Relaxed structures: FeCoNi

Films of FeCoNi with (100) faces were cut to different thicknesses. Each has the bulk's composition, and bare surfaces. The in-plane lattice was held at the bulk's, and all atoms relaxed.

The (100) surface of FeCoNi (I4mm), 4.9 Å film, spin-polarized, relaxed in PBEsol (VASP):
12
Lattice="10.6315 0 0 0 2.4512 0 0 0 16.6782" pbc="T T F"
Co 1.641 1.225 6.608
Fe 5.519 1.225 6.611
Ni 8.787 1.225 6.578
Ni 3.566 0 7.422
Fe 10.486 0 7.719
Co 7.211 0 7.821
Co 1.896 1.225 8.857
Fe 5.17 1.225 8.959
Ni 8.882 1.225 9.256
Fe 0.203 0 10.068
Ni 3.472 0 10.1
Co 6.956 0 10.07
